Relaxed structures: GaAlSb2

In GaAlSb2, every Ga atom was replaced by B or In. Each began in the structure of GaAlSb2, and the atoms and the lattice relaxed within its symmetry.

GaAlSb2 (P-4m2), relaxed in vdW-DF-cx (SIESTA):
{"group": "P-4m2", "cell": {"a": 4.384, "c": 6.187}, "sites": [["Al", "1c", 0.5, 0.5, 0.5], ["Ga", "1a", 0, 0, 0], ["Sb", "2g", 0, 0.5, 0.2496]]}

BAlSb2 (P-4m2), relaxed in PBEsol (VASP):
{"group": "P-4m2", "cell": {"a": 3.985, "c": 5.879}, "sites": [["Al", "1c", 0.5, 0.5, 0.5], ["B", "1a", 0, 0, 0], ["Sb", "2g", 0, 0.5, 0.2127]]}

BAlSb2 (P-4m2), relaxed in vdW-DF-cx (SIESTA):
{"group": "P-4m2", "cell": {"a": 4.023, "c": 5.918}, "sites": [["Al", "1c", 0.5, 0.5, 0.5], ["B", "1a", 0, 0, 0], ["Sb", "2g", 0, 0.5, 0.2145]]}

InAlSb2 (P-4m2), relaxed in vdW-DF-cx (SIESTA):
{"group": "P-4m2", "cell": {"a": 4.514, "c": 6.387}, "sites": [["Al", "1c", 0.5, 0.5, 0.5], ["In", "1a", 0, 0, 0], ["Sb", "2g", 0, 0.5, 0.2666]]}

InAlSb2 (P-4m2), held on the lattice of GaAlSb2, relaxed in PBEsol (VASP):
{"group": "P-4m2", "cell": {"a": 4.347, "c": 6.134}, "sites": [["Al", "1c", 0.5, 0.5, 0.5], ["In", "1a", 0, 0, 0], ["Sb", "2g", 0, 0.5, 0.267]]}

InAlSb2 (P-4m2), held on the lattice of GaAlSb2, relaxed in r2SCAN (VASP):
{"group": "P-4m2", "cell": {"a": 4.358, "c": 6.153}, "sites": [["Al", "1c", 0.5, 0.5, 0.5], ["In", "1a", 0, 0, 0], ["Sb", "2g", 0, 0.5, 0.2677]]}

InAlSb2 (P-4m2), held on the lattice of GaAlSb2, relaxed in vdW-DF-cx (SIESTA):
{"group": "P-4m2", "cell": {"a": 4.384, "c": 6.187}, "sites": [["Al", "1c", 0.5, 0.5, 0.5], ["In", "1a", 0, 0, 0], ["Sb", "2g", 0, 0.5, 0.2675]]}
